Relaxed structures: Cu2Al3

The outermost plane of Al on both faces of a (0001) film of Cu2Al3 was replaced by Co, Sn or Ir. The film has 10 atoms in its cell. They relaxed, at the in-plane lattice that an earlier step gave it.

A (0001) film of Cu2Al3, about 10 Å thick, relaxed in PBEsol (GPAW):
10
Lattice="4.1009 0 0 -2.0505 3.5515 0 0 0 21.4935" pbc="T T F"
Al 0 2.368 6.471
Cu 2.05 1.184 7.371
Al 0 0 8.121
Cu 0 2.368 9.048
Al 2.05 1.184 9.969
Al 0 2.368 11.524
Cu 2.05 1.184 12.445
Al 0 0 13.373
Cu 0 2.368 14.123
Al 2.05 1.184 15.023

A (0001) film of Cu2Al3, about 10 Å thick, with Co for the outermost Al, spin-polarized, relaxed in PBEsol (GPAW):
10
Lattice="4.1009 0 0 -2.0505 3.5515 0 0 0 21.5266" pbc="T T F"
Co 0 2.368 6.701
Al 0 0 7.456
Cu 2.05 1.184 7.613
Cu 0 2.368 9.032
Al 2.05 1.184 10.037
Al 0 2.368 11.49
Cu 2.05 1.184 12.494
Cu 0 2.368 13.914
Al 0 0 14.071
Co 2.05 1.184 14.825

A (0001) film of Cu2Al3, about 10 Å thick, with Sn for the outermost Al, relaxed in PBEsol (GPAW):
10
Lattice="4.1009 0 0 -2.0505 3.5515 0 0 0 21.5266" pbc="T T F"
Sn 0 2.368 6.169
Cu 2.05 1.184 7.566
Al 0 0 8.194
Cu 0 2.368 9.021
Al 2.05 1.184 10.042
Al 0 2.368 11.485
Cu 2.05 1.184 12.506
Al 0 0 13.332
Cu 0 2.368 13.961
Sn 2.05 1.184 15.358

A (0001) film of Cu2Al3, about 10 Å thick, with Ir for the outermost Al, relaxed in PBEsol (GPAW):
10
Lattice="4.1009 0 0 -2.0505 3.5515 0 0 0 21.5266" pbc="T T F"
Ir 0 2.368 6.474
Al 0 0 6.988
Cu 2.05 1.184 7.687
Cu 0 2.368 8.972
Al 2.05 1.184 10.08
Al 0 2.368 11.446
Cu 2.05 1.184 12.555
Cu 0 2.368 13.84
Al 0 0 14.539
Ir 2.05 1.184 15.053
